Relaxed structures: SiO2

One point defect at a time was put into SiO2: O vacancy (site 3 of 8); O interstitial; Li interstitial. The perfect cell has 24 atoms. Its lattice was held, and the atoms relaxed.

A neutral O vacancy (site 3 of 8) in SiO2 (P1), 24-atom cell, relaxed in PBEsol (Quantum ESPRESSO):
23
Lattice="3.0852 -3.4877 -6.0383 -3.4034 3.4336 -6.0156 3.3747 6.9516 0.0146" pbc="T T T"
Si 2.205 6.44 -10.786
O 3.513 5.87 -9.948
Si -1.442 2.22 -9.095
O 2.221 2.778 -8.351
O 0.339 4.594 -8.121
O -0.261 1.992 -7.982
O 5.15 4.548 -8.006
Si 0.848 3.127 -7.588
O 1.091 3.192 -5.996
O 4.378 1.925 -4.597
O -0.45 1.802 -4.384
Si 0.687 2.96 -4.444
O 2.467 0.004 -4.074
O 5.156 4.41 -4.009
O 1.081 6.793 -4.031
O 0.118 4.329 -3.787
Si 3.169 1.421 -3.618
O 2.014 2.558 -3.601
Si 1.606 8.271 -3.553
Si 0.48 5.681 -2.98
O 4.018 6.188 -2.189
O 1.56 5.441 -1.774
Si 2.655 6.596 -1.331

A neutral O interstitial in SiO2 (P1), 24-atom cell, relaxed in PBEsol (Quantum ESPRESSO):
25
Lattice="3.0852 -3.4877 -6.0383 -3.4034 3.4336 -6.0156 3.3747 6.9516 0.0146" pbc="T T T"
Si 2.054 6.59 -10.498
O 3.288 6.069 -9.575
Si -1.363 2.365 -9.059
O 2.331 1.931 -8.363
O 5.066 4.618 -8.08
O 1.325 4.196 -8.037
O -0.283 1.939 -7.918
O 0.068 4.955 -7.824
Si 1.137 2.611 -7.536
O 5.912 3.176 -6.037
O 1.339 2.485 -5.943
O -0.788 2.023 -4.469
Si 0.617 2.834 -4.534
O 4.149 2.215 -4.38
O 0.441 4.439 -4.391
O 0.712 7.017 -4.052
O 2.729 0.067 -3.989
O 5.019 4.628 -3.957
Si 1.365 8.427 -3.526
Si 3.031 1.565 -3.423
O 1.644 2.399 -3.356
Si 0.56 5.589 -3.261
O 0.78 -0.405 -2.288
O 1.814 5.456 -2.222
Si 2.692 6.69 -1.606

A neutral Li interstitial in SiO2 (P1), 24-atom cell, relaxed in PBEsol (Quantum ESPRESSO):
25
Lattice="3.0852 -3.4877 -6.0383 -3.4034 3.4336 -6.0156 3.3747 6.9516 0.0146" pbc="T T T"
Si 2.281 6.313 -10.513
O 3.445 5.776 -9.519
Si -1.357 2.162 -9.179
O 2.246 2.748 -8.299
O 0.337 4.569 -8.122
O -0.261 1.97 -7.982
O 5.251 4.497 -7.99
Si 0.848 3.102 -7.572
Li 4.373 0.665 -6.305
O 1.096 3.174 -5.984
O -0.203 9.903 -5.986
O 4.399 1.819 -4.626
Si 0.649 2.915 -4.452
O -0.545 1.813 -4.438
O 2.608 -0.089 -4.181
O 5.146 4.308 -3.965
O 1.102 6.758 -4.006
O 0.102 4.285 -3.772
Si 3.157 1.36 -3.614
O 1.968 2.458 -3.603
Si 1.618 8.233 -3.486
Si 0.464 5.642 -2.989
O 4.021 6.165 -2.498
O 1.591 5.376 -1.776
Si 2.786 6.528 -1.533
